Crystal record: CoTeS (Pmn21)

CoTeS was derived from CoSeS (Pmn21) by replacing Se by Te.

How was it computed?
The geometry is from r2SCAN (VASP, 450 eV cutoff) under symmetry constraints. Single-point runs followed with the hybrid HSE06 (VASP). Values from PBEsol (VASP) and the machine-learned potential MACE-MPA-0 follow a separate relaxation.

Computing times, on virtual CPUs of a shared Intel Xeon server
Method | k-points | One run
r2SCAN (VASP) | 11×8×7 | not given
PBEsol (VASP) | 11×8×7 | not given
HSE06 (VASP) | 10×8×6 | not given
MACE-MPA-0 | n/a | under 1 s on 1 CPU
PBEsol+DMFT (w2dynamics) | 10×8×6 | 7.7 min on 8 CPUs
One run is the wall time to compute the 6-atom cell from scratch, at fixed geometry with those k-points, plus any analysis of its bands, orbitals and charges, which differs between methods. HSE06 (VASP) takes its exact exchange from every second k-point along each axis. DMFT's k-points and times are for primitive cells, which can have fewer atoms, and one run covers its bands and all the iterations of its loop.

r2SCAN tends to overstate a metal's moments. The formation energy's elemental references include the S8 molecule. HSE06 tends to make a metal's bands too wide and its moments too large, so a GGA is often nearer to measurement. The density of states is a broadened average over interpolated bands, and can be 20% or more from the value at the Fermi level itself. The spins were started parallel, and another order may lie lower.

Where are the atoms?
data_CoTeS
_symmetry_space_group_name_H-M 'Pmn21'
_symmetry_Int_Tables_number 31
_cell_length_a 3.724
_cell_length_b 4.923
_cell_length_c 5.975
_cell_angle_alpha 90
_cell_angle_beta 90
_cell_angle_gamma 90
loop_
_atom_site_label
_atom_site_fract_x
_atom_site_fract_y
_atom_site_fract_z
S1 0 0.0449 0.6302
Co1 0 0.2225 0
Te1 0 0.4562 0.3781

What is known of its stability?
At 0 K, MACE-MPA-0 finds no imaginary vibration in a supercell of 48 atoms.

What does the calculation predict?
Property | r2SCAN | HSE06 | PBEsol | MACE-MPA-0
Formation energy (eV/atom) | −0.279 | n/a | −0.320 | −0.248
Spin moment per atom (μB) | 0.33 | 0.33 | 0.08 | n/a
Volume per atom (Å³) | 18.25 | n/a | 17.11 | 17.49
Bulk modulus (GPa) | n/a | n/a | n/a | 98
Density of states within 0.4 eV of E_F (states/eV per atom) | 0.26 | 0.17 | 0.73 | n/a

It has no band gap in r2SCAN, and the states at the Fermi level are mainly Co d and Te p. It has none in HSE06 either. Dynamical mean-field theory (PBEsol+DMFT in w2dynamics; U = 7.3 eV and J = 0.88 eV on Co d; a static U of 3 eV on S p and 2 eV on Te p) describes the paramagnet at 600 K. Such results depend on U and J, and some true Mott insulators stay metals. The paramagnet is a metal whose quasiparticles are damped, so its mass enhancement is rough. It has a mass enhancement of 2.2 and no large unscreened d moment.